Crystal record: OsTlO3 (R-3)

The starting structure is a calculated one, made by putting other elements into a structure from the Materials Project or the Crystallography Open Database and relaxing it with the learned potential PET-OMat. Relaxed with r2SCAN (GPAW) in place of r2SCAN (VASP), this cell has proportions that differ by 3%, so its geometry is uncertain.

Structure relaxed by r2SCAN in the program VASP. Also run on that structure: the hybrid HSE06 (VASP). Relaxed separately: PBEsol (VASP) and the machine-learned potential SevenNet-l3i5.

Computing times, on virtual CPUs of a shared AMD EPYC server
Method | k-points | One run
r2SCAN (VASP) | 7×7×7 | not given
r2SCAN (GPAW) | 7×7×7 | 20 min on 8 CPUs
PBEsol (VASP) | 7×7×7 | not given
MN15-L (VASP) | 7×7×7 | not given
SCAN (VASP) | 7×7×7 | not given
HSE12 (VASP) | 4×4×4 | not given
HSE06 (VASP) | 6×6×6 | not given
SevenNet-l3i5 | n/a | under 1 s on 1 CPU
One run is the wall time to compute the 10-atom cell from scratch, at fixed geometry with those k-points, plus any analysis of its bands, orbitals and charges, which differs between methods. HSE06 (VASP) takes its exact exchange from every second k-point along each axis.

Spin-orbit coupling is left out of the properties listed below, though the crystal holds Os and Tl.

The crystal is trigonal (R-3). Its primitive cell in POSCAR format:
OsTlO3
1.0
5.3822 0 0
-2.6911 -4.6611 0
0 3.1074 -6.6655
O Os Tl
6 2 2
Direct
0.3353 0.8971 0.8458
0.6647 0.1029 0.1542
0.9488 0.2841 0.8458
0.0512 0.7159 0.1542
0.5617 0.5105 0.8458
0.4383 0.4895 0.1542
0.3335 0.6669 0.0004
0.6665 0.3331 0.9996
0.1232 0.2463 0.3695
0.8768 0.7537 0.6305

Tl has 3 O at 2.53 Å; Os has 6 O at 1.96 Å.

Property | Method and value
Band gap (eV) | r2SCAN gives 0.05, HSE06 gives 0.27, PBEsol gives 0.11
Formation energy (eV/atom) | r2SCAN gives −0.964, PBEsol gives −0.919
Volume per atom (Å³) | r2SCAN gives 16.72, PBEsol gives 16.27, SevenNet-l3i5 gives 18.19
Bulk modulus (GPa) | SevenNet-l3i5 gives 32

At 0 K, SevenNet-l3i5 finds no imaginary vibration in a supercell of 80 atoms.